Crystal record: Co4NiPtGa6 (I4/mmm)

This crystal was modelled from Co2NiGa3 (P4/mmm) by replacing 50% of the Ni by Pt in an ordered pattern.

The geometry is from r2SCAN (500 eV cutoff) under symmetry constraints. Values from the hybrid HSE06, PBEsol and the machine-learned potential SevenNet-0 follow a separate relaxation.

Computing times, on virtual CPUs of a shared AMD EPYC server
Method | k-points | One run
r2SCAN | 8×8×8 | 85 s on 1 CPU
PBEsol | 8×8×8 | 55 s on 1 CPU
r2SCAN+rVV10 | 8×8×8 | 61 s on 1 CPU
HSE06 | 8×8×8 | 42 s on 16 CPUs
SevenNet-0 | n/a | under 1 s on 1 CPU
One run is the wall time to compute the 12-atom cell from scratch, at fixed geometry with those k-points, plus any analysis of its bands, orbitals and charges, which differs between methods.

The properties listed below are for a state with no moment on Co or Ni. HSE06 tends to make a metal's bands too wide and its moments too large, so a GGA is often nearer to measurement. The density of states is a broadened average over interpolated bands, and can be 20% or more from the value at the Fermi level itself.

The crystal is tetragonal (I4/mmm). Its primitive cell in extended XYZ format, in Å:
12
Lattice="-2.7456 2.7456 0 -2.7456 -2.7456 0 2.7456 0 9.6932" pbc="T T T"
Co 0 0 3.333
Co -2.746 0 3.305
Co 0 0 6.388
Co -2.746 0 6.36
Pt 0 0 0
Ni -2.746 0 0
Ga -1.373 -1.373 4.847
Ga -1.373 1.373 4.847
Ga -1.373 -1.373 1.792
Ga -1.373 1.373 1.792
Ga -1.373 -1.373 7.901
Ga -1.373 1.373 7.901

At 0 K, r2SCAN finds no imaginary vibration at the zone centre.

Property | r2SCAN | HSE06 | PBEsol | SevenNet-0
Formation energy (eV/atom) | −0.257 | −0.222 | −0.371 | −0.351
Volume per atom (Å³) | 12.18 | 12.15 | 12.10 | 12.63
Bulk modulus (GPa) | n/a | n/a | 195 | 160
Density of states within 0.4 eV of E_F (states/eV per atom) | 0.38 | 0.21 | 0.44 | n/a
Shear modulus (GPa) | n/a | n/a | 75 | 38
Debye temperature from elasticity (K) | n/a | n/a | 390 | 283

It has no band gap in r2SCAN. It has none in HSE06 either.